Relaxed structures: Ba2BiTaO6

In Ba2BiTaO6, one Ta atom in 4 was replaced by Al, Ga or Lu. All runs used one cell of 40 atoms, in which the atoms and the lattice relaxed.

Al substituting for Ta in Ba2BiTaO6 (R-3), 1 in 4, relaxed in r2SCAN:
40
Lattice="0.025 -6.9622 -4.9215 -6.0012 3.4629 -4.8647 6.0017 3.4341 -4.8857" pbc="T T T"
O 2.721 -0.101 -11.289
O -1.353 2.341 -11.266
O -1.518 -2.55 -11.001
Ba 0.012 -0.009 -10.909
O 1.388 2.879 -10.892
O 0.134 -1.856 -8.629
Ba 0.02 3.319 -8.555
O -2.69 3.708 -8.596
O -1.525 -4.32 -8.5
Ba -2.857 -1.682 -8.507
Ba 2.956 -1.726 -8.538
O -5.538 -1.61 -8.454
O -1.32 0.685 -8.466
O 1.348 0.786 -8.398
O 4.387 -4.151 -8.269
Al 0.016 -0.035 -7.343
O -4.356 4.082 -6.417
O -1.317 -0.855 -6.287
O 1.351 -0.755 -6.219
O 5.569 1.54 -6.232
Ba 2.888 1.613 -6.178
O 1.556 4.25 -6.185
O 2.721 -3.778 -6.089
Ba 0.011 -3.389 -6.13
Ba -2.925 1.656 -6.147
O -0.103 1.787 -6.057
O -1.607 -5.708 -6.034
Bi -2.985 -1.752 -4.9
Bi 3.016 -1.766 -4.91
Bi 0.003 3.446 -4.882
O -1.357 -2.949 -3.794
Ba 0.019 -0.06 -3.776
O -4.363 2.204 -3.766
O 1.549 2.48 -3.685
O 1.384 -2.411 -3.419
O -2.69 0.031 -3.396
Ta 0.015 -3.483 -2.467
Ta -2.998 1.729 -2.439
Ta 3.004 1.715 -2.45
Bi 0.003 -0.002 -0.007

Al substituting for Ta in Ba2BiTaO6 (R-3), 1 in 4, relaxed in PBEsol:
40
Lattice="0.0341 -6.9085 -4.8858 -5.9814 3.4502 -4.8381 5.9811 3.4108 -4.8659" pbc="T T T"
O 2.664 -0.071 -11.253
O -1.342 2.298 -11.234
O -1.515 -2.496 -10.916
O 4.381 -2.203 -10.818
Ba 0.014 0.005 -10.843
O 1.38 2.904 -10.803
O 0.174 -1.811 -8.564
O -2.623 3.715 -8.577
Ba -2.824 -1.659 -8.456
Ba 2.96 -1.707 -8.49
Ba 0.025 3.301 -8.511
O -1.513 -4.258 -8.425
O -5.457 -1.581 -8.402
O -1.314 0.682 -8.438
O 1.355 0.809 -8.347
O 4.382 -4.065 -8.18
Al 0.02 -0.026 -7.302
O -4.343 4.013 -6.424
O -1.316 -0.861 -6.256
O 1.353 -0.734 -6.165
O 5.496 1.529 -6.201
O 1.553 4.206 -6.178
Ba 0.014 -3.354 -6.092
Ba 2.864 1.607 -6.147
Ba -2.92 1.655 -6.113
O 2.662 -3.767 -6.026
O -0.134 1.758 -6.04
Bi 3.01 -1.751 -4.883
Bi -2.971 -1.731 -4.869
Bi 0.003 3.428 -4.859
O -1.341 -2.956 -3.8
Ba 0.025 -0.057 -3.76
O -4.342 2.151 -3.785
O 1.554 2.444 -3.687
O 1.382 -2.35 -3.369
O -2.624 0.019 -3.35
Ta 0.02 -3.457 -2.45
Ta -2.988 1.723 -2.426
Ta 2.993 1.703 -2.44
Bi 0.003 -0.002 -0.007

Al substituting for Ta in Ba2BiTaO6 (R-3), 1 in 4, relaxed in r2SCAN+rVV10:
40
Lattice="0.0236 -6.9287 -4.8993 -5.985 3.4495 -4.8489 5.9851 3.4222 -4.8685" pbc="T T T"
O 2.705 -0.086 -11.254
O -1.352 2.329 -11.231
O -1.515 -2.538 -10.957
Ba 0.012 -0.004 -10.868
O 1.381 2.876 -10.845
O 0.128 -1.836 -8.59
O -2.676 3.7 -8.575
O -1.518 -4.3 -8.467
Ba -2.848 -1.671 -8.475
Ba 2.942 -1.712 -8.503
Ba 0.018 3.31 -8.525
O -5.512 -1.601 -8.424
O -1.317 0.691 -8.436
O 1.346 0.785 -8.369
O 4.376 -4.118 -8.227
Al 0.015 -0.031 -7.315
O -4.346 4.057 -6.403
O -1.317 -0.846 -6.261
O 1.346 -0.753 -6.194
O 5.541 1.539 -6.206
Ba 2.877 1.61 -6.155
O 1.547 4.238 -6.163
O 2.705 -3.762 -6.055
Ba 0.011 -3.371 -6.105
Ba -2.913 1.65 -6.127
O -1.607 -5.673 -5.998
O -0.098 1.774 -6.04
Bi 3.007 -1.756 -4.891
Bi -2.978 -1.742 -4.881
Bi 0.003 3.434 -4.865
O -1.352 -2.938 -3.785
Ba 0.018 -0.058 -3.762
O -4.349 2.189 -3.763
O 1.545 2.476 -3.673
O 1.381 -2.391 -3.399
O -2.675 0.024 -3.376
Ta 0.015 -3.467 -2.456
Ta -2.99 1.722 -2.431
Ta 2.995 1.709 -2.441
Bi 0.003 -0.002 -0.007

Ga substituting for Ta in Ba2BiTaO6 (R-3), 1 in 4, relaxed in r2SCAN:
40
Lattice="-0.0295 -6.9302 -4.8991 -6.0536 3.4648 -4.9347 6.0139 3.4758 -4.8778" pbc="T T T"
O 0.197 1.746 -13.151
Ta 2.952 -1.719 -12.238
O -1.458 -2.302 -11.301
O 2.714 0.008 -11.293
O -1.442 2.611 -11.006
O -4.185 -2.656 -10.931
O 1.797 -2.63 -10.907
Ba -0.016 -0.002 -10.937
Bi -0.055 -3.457 -9.799
Bi 5.979 -3.452 -9.771
Bi 2.967 1.746 -9.789
O -1.699 0.81 -8.651
Ba -2.993 -1.705 -8.552
Ba 2.88 -1.683 -8.567
O 4.559 0.479 -8.597
O 1.281 0.824 -8.517
Ba -0.035 3.34 -8.526
O -2.988 3.485 -8.49
O 1.381 5.622 -8.466
O 0.006 -1.61 -8.424
Ta 2.972 -5.19 -7.332
Ga -0.04 0.008 -7.35
Ta 5.993 0.013 -7.321
O 5.737 1.746 -6.426
O -0.087 1.626 -6.275
O -1.462 -5.606 -6.233
O 2.907 -3.469 -6.209
Ba -0.046 -3.324 -6.174
O -1.361 -0.809 -6.182
O -4.64 -0.464 -6.103
Ba -2.961 1.699 -6.132
Ba 2.912 1.721 -6.147
O 1.618 -0.794 -6.048
Bi 2.986 -1.724 -4.882
Ba -0.065 0.018 -3.763
O -1.878 2.645 -3.793
O 4.104 2.672 -3.769
O 1.361 -2.595 -3.693
O -2.795 0.008 -3.406
O 1.378 2.318 -3.399

Ga substituting for Ta in Ba2BiTaO6 (R-3), 1 in 4, relaxed in PBEsol:
40
Lattice="-0.036 -6.9045 -4.8786 -6.0083 3.4295 -4.8906 5.9955 3.4636 -4.8504" pbc="T T T"
Ta 2.95 -1.723 -12.168
O -1.395 -2.272 -11.25
O 2.672 0.011 -11.242
Ba -0.004 -0.009 -10.866
O -1.381 2.564 -10.931
O -4.111 -2.702 -10.832
O 1.832 -2.656 -10.818
Bi -0.048 -3.455 -9.743
Bi 5.954 -3.438 -9.723
Bi 2.968 1.729 -9.729
O 4.015 -4.208 -8.655
O 4.531 0.421 -8.576
O -1.655 0.739 -8.56
Ba -2.973 -1.716 -8.501
Ba 2.867 -1.684 -8.516
O 1.283 0.833 -8.483
Ba -0.03 3.3 -8.471
O 0.038 -1.633 -8.378
O -2.92 3.461 -8.414
O 1.369 5.536 -8.404
O -5.724 -1.763 -8.192
Ta 2.956 -5.17 -7.298
Ga -0.03 -0.003 -7.304
Ta 5.972 0.014 -7.284
O 5.664 1.757 -6.415
O -1.43 -5.542 -6.204
O 2.86 -3.467 -6.194
O -0.098 1.627 -6.23
Ba -0.03 -3.306 -6.136
O -1.344 -0.839 -6.125
Ba -2.927 1.678 -6.092
Ba 2.913 1.711 -6.107
O 1.595 -0.745 -6.047
O -4.591 -0.427 -6.032
Bi 2.974 -1.718 -4.859
O -1.893 2.65 -3.79
O 1.321 -2.569 -3.677
Ba -0.056 0.003 -3.741
O -2.732 -0.017 -3.365
O 1.335 2.266 -3.358

Ga substituting for Ta in Ba2BiTaO6 (R-3), 1 in 4, relaxed in r2SCAN+rVV10:
40
Lattice="-0.0301 -6.9108 -4.8815 -6.0249 3.4493 -4.9096 5.9956 3.4669 -4.8608" pbc="T T T"
O 0.22 1.735 -13.097
Ta 2.947 -1.716 -12.191
O -1.435 -2.296 -11.263
O 2.703 0.008 -11.248
O -1.432 2.59 -10.966
O -4.154 -2.666 -10.879
O 1.803 -2.632 -10.86
Ba -0.01 -0.005 -10.893
Bi -0.05 -3.45 -9.761
Bi 2.962 1.739 -9.75
Bi 5.96 -3.441 -9.736
O 4.548 0.471 -8.576
O -1.677 0.805 -8.609
Ba -2.972 -1.702 -8.516
Ba 2.873 -1.678 -8.535
O 1.286 0.823 -8.48
Ba -0.028 3.325 -8.49
O -2.966 3.473 -8.461
O 0.011 -1.605 -8.396
O 1.376 5.595 -8.431
Ta 2.962 -5.175 -7.306
Ga -0.035 0.005 -7.32
Ta 5.975 0.014 -7.296
O 5.705 1.743 -6.403
O -1.446 -5.584 -6.209
O 2.895 -3.462 -6.178
Ba -0.042 -3.314 -6.15
O -1.357 -0.812 -6.16
O -0.082 1.616 -6.244
O -4.618 -0.46 -6.064
Ba -2.944 1.689 -6.105
Ba 2.902 1.713 -6.124
O 1.606 -0.794 -6.031
Bi 2.977 -1.719 -4.865
O -1.874 2.643 -3.779
O 4.083 2.677 -3.76
O 1.361 -2.579 -3.674
Ba -0.061 0.016 -3.747
O -2.773 0.003 -3.392
O 1.365 2.307 -3.377

Lu substituting for Ta in Ba2BiTaO6 (R-3), 1 in 4, spin-polarized, relaxed in r2SCAN:
{"group": "R-3", "cell": {"a": 12.181, "c": 14.754}, "sites": [["Ba", "6c", 0, 0, 0.2529], ["Ba", "18f", 0.0014, 0.5013, 0.7499], ["Bi", "3a", 0, 0, 0], ["Bi", "9e", 0, 0.5, 0], ["Lu", "3b", 0, 0, 0.5], ["O", "18f", 0.0103, 0.2804, 0.7592], ["O", "18f", 0.0169, 0.7839, 0.7525], ["O", "18f", 0.0527, 0.8882, 0.4166], ["O", "18f", 0.07, 0.1818, 0.9113], ["Ta", "9d", 0, 0.5, 0.5]]}

Lu substituting for Ta in Ba2BiTaO6 (R-3), 1 in 4, spin-polarized, relaxed in PBEsol (doubtful):
{"group": "R-3", "cell": {"a": 12.126, "c": 14.642}, "sites": [["Ba", "6c", 0, 0, 0.2542], ["Ba", "18f", 0.0009, 0.5012, 0.7499], ["Bi", "3a", 0, 0, 0], ["Bi", "9e", 0, 0.5, 0], ["Lu", "3b", 0, 0, 0.5], ["O", "18f", 0.0106, 0.2834, 0.7586], ["O", "18f", 0.0163, 0.7867, 0.7528], ["O", "18f", 0.049, 0.885, 0.4164], ["O", "18f", 0.0664, 0.1825, 0.9119], ["Ta", "9d", 0, 0.5, 0.5]]}

Lu substituting for Ta in Ba2BiTaO6 (R-3), 1 in 4, spin-polarized, relaxed in r2SCAN+rVV10:
{"group": "R-3", "cell": {"a": 12.143, "c": 14.688}, "sites": [["Ba", "6c", 0, 0, 0.2528], ["Ba", "18f", 0.0012, 0.5011, 0.75], ["Bi", "3a", 0, 0, 0], ["Bi", "9e", 0, 0.5, 0], ["Lu", "3b", 0, 0, 0.5], ["O", "18f", 0.0104, 0.2806, 0.7588], ["O", "18f", 0.0165, 0.7839, 0.7525], ["O", "18f", 0.0525, 0.8881, 0.4167], ["O", "18f", 0.0694, 0.1817, 0.9114], ["Ta", "9d", 0, 0.5, 0.5]]}
